Relaxed structures: AgAlTe2

In AgAlTe2, one Te atom in 14 was replaced by Sb or Bi. All runs used one cell of 28 atoms, in which the atoms and the lattice relaxed.

Sb substituting for Te in AgAlTe2 (R-3m), 1 in 14, relaxed in PBEsol (VASP):
{"group": "R3", "cell": {"a": 10.714, "c": 20.042}, "sites": [["Ag", "3a", 0, 0, 0.5711], ["Ag", "9b", 0.0457, 0.813, 0.2392], ["Ag", "9b", 0.143, 0.4298, 0.5716], ["Al", "3a", 0, 0, 0.0715], ["Al", "9b", 0.0463, 0.8086, 0.7375], ["Al", "9b", 0.1436, 0.4298, 0.0709], ["Sb", "3a", 0, 0, 0.3258], ["Te", "3a", 0, 0, 0.8165], ["Te", "9b", 0.0453, 0.8067, 0.4849], ["Te", "9b", 0.0456, 0.8091, 0.9924], ["Te", "9b", 0.141, 0.4269, 0.8162], ["Te", "9b", 0.143, 0.4294, 0.3257]]}

Bi substituting for Te in AgAlTe2 (R-3m), 1 in 14, relaxed in PBEsol (VASP):
{"group": "R3", "cell": {"a": 10.735, "c": 20.106}, "sites": [["Ag", "3a", 0, 0, 0.2853], ["Ag", "9b", 0.0492, 0.8062, 0.9522], ["Ag", "9b", 0.1429, 0.4304, 0.286], ["Al", "3a", 0, 0, 0.7863], ["Al", "9b", 0.045, 0.8084, 0.4518], ["Al", "9b", 0.1388, 0.4218, 0.7866], ["Bi", "3a", 0, 0, 0.0378], ["Te", "3a", 0, 0, 0.5311], ["Te", "9b", 0.045, 0.8088, 0.7068], ["Te", "9b", 0.0474, 0.8095, 0.1983], ["Te", "9b", 0.1424, 0.4301, 0.0399], ["Te", "9b", 0.1437, 0.4273, 0.5315]]}
